Relaxed structures: FeCoAs4

In FeCoAs4, one As atom in 16 (next to 1 As, 2 Co and 1 Fe) was replaced by Si, Ge or Pb. All runs used one cell of 24 atoms, in which the atoms and the lattice relaxed.

FeCoAs4 (P2/m), spin-polarized, relaxed in PBEsol:
{"group": "P2/m", "cell": {"a": 5.178, "b": 2.921, "c": 5.874, "beta": 90.07}, "sites": [["As", "2m", 0.1822, 0, 0.361], ["As", "2n", 0.3175, 0.5, 0.8622], ["Co", "1h", 0.5, 0.5, 0.5], ["Fe", "1a", 0, 0, 0]]}

FeCoAs4 (P2/m), spin-polarized, relaxed in r2SCAN (doubtful):
{"group": "P2/m", "cell": {"a": 5.186, "b": 2.979, "c": 5.932, "beta": 90.07}, "sites": [["As", "2m", 0.1798, 0, 0.3618], ["As", "2n", 0.3168, 0.5, 0.8668], ["Co", "1h", 0.5, 0.5, 0.5], ["Fe", "1a", 0, 0, 0]]}

Si substituting for As (next to 1 As, 2 Co and 1 Fe) in FeCoAs4 (P2/m), 1 in 16, spin-polarized, relaxed in PBEsol:
24
Lattice="-5.2049 5.751 -0.0032 -5.2049 -5.751 -0.0032 5.2002 0 5.8792" pbc="T T T"
Fe -5.206 -2.877 0.001
Fe -5.21 0 0
Fe -0.002 0 0.005
Fe -5.206 2.877 0.001
As -6.869 -1.429 0.809
As -1.656 -1.43 0.822
As -6.869 1.429 0.809
As -1.656 1.43 0.822
As -4.267 -2.924 2.127
As -4.266 0 2.119
Si 0.939 0 2.09
As -4.267 2.924 2.127
Co -2.602 -4.341 2.935
Co -2.618 -1.451 2.94
Co -2.618 1.451 2.94
Co -2.602 4.341 2.935
As -0.899 0 3.706
As -0.947 -2.871 3.758
As -6.143 0 3.752
As -0.947 2.871 3.758
As -3.553 -1.433 5.069
As 1.653 -1.43 5.063
As -3.553 1.433 5.069
As 1.653 1.43 5.063

Si substituting for As (next to 1 As, 2 Co and 1 Fe) in FeCoAs4 (P2/m), 1 in 16, spin-polarized, relaxed in r2SCAN (doubtful):
24
Lattice="-5.2123 5.8663 -0.0003 -5.2123 -5.8663 -0.0003 5.2044 0 5.9388" pbc="T T T"
Fe -5.213 -2.993 0.005
Fe -5.214 0 0.003
Fe -0.001 0 0.007
Fe -5.213 2.993 0.005
As -6.866 -1.459 0.799
As -1.672 -1.456 0.807
As -6.866 1.459 0.799
As -1.672 1.456 0.807
Si 0.928 0 2.121
As -4.282 -2.993 2.16
As -4.286 0 2.154
As -4.282 2.993 2.16
Co -2.608 -4.415 2.966
Co -2.621 -1.474 2.974
Co -2.621 1.474 2.974
Co -2.608 4.415 2.966
As -0.892 0 3.744
As -0.94 -2.936 3.792
As -6.155 0 3.782
As -0.94 2.936 3.792
As -3.549 -1.459 5.146
As 1.641 -1.459 5.137
As -3.549 1.459 5.146
As 1.641 1.459 5.137

Ge substituting for As (next to 1 As, 2 Co and 1 Fe) in FeCoAs4 (P2/m), 1 in 16, spin-polarized, relaxed in PBEsol:
24
Lattice="-5.213 5.7693 -0.009 -5.213 -5.7693 -0.009 5.2148 0 5.8992" pbc="T T T"
Fe -5.212 -2.885 -0.006
Fe -5.216 0 -0.001
Fe -5.212 2.885 -0.006
As -6.878 -1.441 0.806
As -1.662 -1.435 0.814
As -6.878 1.441 0.806
As -1.662 1.435 0.814
As -4.267 -2.915 2.125
As -4.273 0 2.118
Ge 0.936 0 2.097
As -4.267 2.915 2.125
Co -2.618 -1.447 2.946
Co -2.618 1.447 2.946
Co -2.578 -4.306 2.95
Co -2.578 4.306 2.95
As -6.162 0 3.742
As -0.935 -2.87 3.768
As -0.926 0 3.751
As -0.935 2.87 3.768
As -3.558 -1.437 5.075
As 1.664 -1.44 5.078
As -3.558 1.437 5.075
As 1.664 1.44 5.078
Fe -5.233 0 5.849

Ge substituting for As (next to 1 As, 2 Co and 1 Fe) in FeCoAs4 (P2/m), 1 in 16, spin-polarized, relaxed in r2SCAN (doubtful):
24
Lattice="-5.222 5.8853 -0.0048 -5.222 -5.8853 -0.0048 5.2191 0 5.9572" pbc="T T T"
Fe -5.221 -2.88 -0.003
Fe -5.228 0 0.004
Fe -5.221 2.88 -0.003
As -6.903 -1.471 0.799
As -1.65 -1.46 0.8
As -6.903 1.471 0.799
As -1.65 1.46 0.8
Ge 0.924 0 2.122
As -4.284 -2.968 2.16
As -4.291 0 2.156
As -4.284 2.968 2.16
Co -2.586 -4.385 2.983
Co -2.624 -1.468 2.98
Co -2.624 1.468 2.98
Co -2.586 4.385 2.983
As -0.931 -2.916 3.8
As -6.169 0 3.776
As -0.923 0 3.784
As -0.931 2.916 3.8
As -3.581 -1.463 5.156
As 1.676 -1.468 5.152
As -3.581 1.463 5.156
As 1.676 1.468 5.152
Fe -5.245 0 5.912

Pb substituting for As (next to 1 As, 2 Co and 1 Fe) in FeCoAs4 (P2/m), 1 in 16, spin-polarized, relaxed in PBEsol:
24
Lattice="-5.2479 5.8527 -0.0268 -5.2479 -5.8527 -0.0268 5.27 0 5.9581" pbc="T T T"
Fe -5.258 0 0.002
As -6.91 -1.497 0.8
As -1.67 -1.445 0.794
As -1.67 1.445 0.794
As -6.91 1.497 0.8
As -4.275 -2.893 2.119
As -4.33 0 2.116
Pb 1.003 0 2.13
As -4.275 2.893 2.119
Co -2.521 -4.147 2.987
Co -2.631 -1.413 2.959
Co -2.631 1.413 2.959
Co -2.521 4.147 2.987
As -6.3 0 3.683
As -0.888 -2.858 3.804
As -0.888 2.858 3.804
As -1.01 0 3.889
As -3.583 -1.452 5.092
As 1.707 -1.488 5.121
As -3.583 1.452 5.092
As 1.707 1.488 5.121
Fe -5.31 0 5.755
Fe 0.028 -2.929 5.928
Fe 0.028 2.929 5.928

Pb substituting for As (next to 1 As, 2 Co and 1 Fe) in FeCoAs4 (P2/m), 1 in 16, spin-polarized, relaxed in r2SCAN (doubtful):
24
Lattice="-5.2457 6.0245 -0.0191 -5.2457 -6.0245 -0.0191 5.2586 0 6.0167" pbc="T T T"
Fe -5.234 -2.973 -0.015
Fe -5.254 0 0.004
Fe -5.234 2.973 -0.015
As -6.91 -1.552 0.808
As -1.683 -1.493 0.794
As -1.683 1.493 0.794
As -6.91 1.552 0.808
As -4.281 -2.991 2.172
As -4.318 0 2.161
Pb 1.018 0 2.199
As -4.281 2.991 2.172
Co -2.517 -4.259 3.019
Co -2.64 -1.479 3.004
Co -2.64 1.479 3.004
Co -2.517 4.259 3.019
As -6.326 0 3.651
As -0.894 -2.935 3.839
As -0.894 2.935 3.839
As -1.035 0 3.913
As -3.577 -1.504 5.177
As 1.707 -1.54 5.183
As -3.577 1.504 5.177
As 1.707 1.54 5.183
Fe -5.321 0 5.817
